Ca2Pd4InSn (P-3m1)

The starting structure is a calculated one from the Open Quantum Materials Database.

How was it computed?
Our DFT code relaxed the cell in r2SCAN, with our DFT code's soft PAW datasets, plane waves to 500 eV, Gaussian smearing of 0.1 eV. That geometry also served for the hybrid HSE06 (our DFT code). A copy was also relaxed with PBEsol (our DFT code) and the machine-learned potential SevenNet-l3i5.

Computing times, on virtual CPUs of a shared AMD EPYC server
Method | k-points | One run
r2SCAN (our DFT code) | 9×9×4 | 54 s on 1 CPU
r2SCAN (VASP) | 9×9×4 | not given
PBEsol (our DFT code) | 9×9×4 | 40 s on 1 CPU
rMS-RPBEl (VASP) | 9×9×4 | not given
r2SCAN+SOC (our DFT code) | 9×9×4 | 70 s on 2 CPUs
HSE06 (our DFT code) | 9×9×4 | 82 s on 8 CPUs
SevenNet-l3i5 | n/a | under 1 s on 1 CPU
One run is the wall time to compute the 8-atom cell from scratch, at fixed geometry with those k-points, plus any analysis of its bands, orbitals and charges, which differs between methods.

HSE06 tends to make a metal's bands too wide and its moments too large, so a GGA is often nearer to measurement. The density of states is a broadened average over interpolated bands, and can be 20% or more from the value at the Fermi level itself.

What does the calculation predict?
Formation energy (eV/atom): r2SCAN gives −0.739, PBEsol gives −0.702, SevenNet-l3i5 gives −0.719
Volume per atom (Å³): r2SCAN gives 20.62, PBEsol gives 20.05, SevenNet-l3i5 gives 21.15
Bulk modulus (GPa): PBEsol gives 79, SevenNet-l3i5 gives 67
Density of states at E_F (states/eV per atom): r2SCAN gives 0.45, HSE06 gives 0.38, PBEsol gives 0.47
Shear modulus (GPa): PBEsol gives 33, SevenNet-l3i5 gives 25
Debye temperature from elasticity (K): PBEsol gives 254, SevenNet-l3i5 gives 225
Highest phonon at Γ (cm⁻¹): PBEsol gives 218, SevenNet-l3i5 gives 180

It has no band gap in r2SCAN. It has none in HSE06 either.

What is known of its stability?
At 0 K, PBEsol finds no imaginary vibration at the zone centre.

Where are the atoms?
The crystal is trigonal (P-3m1). Its primitive cell in extended XYZ format, in Å:
8
Lattice="2.2905 -3.9672 0 2.2905 3.9672 0 0 0 9.0766" pbc="T T T"
Ca 2.29 -1.322 2.278
Ca 2.29 1.322 6.799
Pd 2.29 -1.322 5.234
Pd 2.29 1.322 3.842
Pd 2.29 -1.322 8.378
Pd 2.29 1.322 0.699
In 0 0 0
Sn 0 0 4.538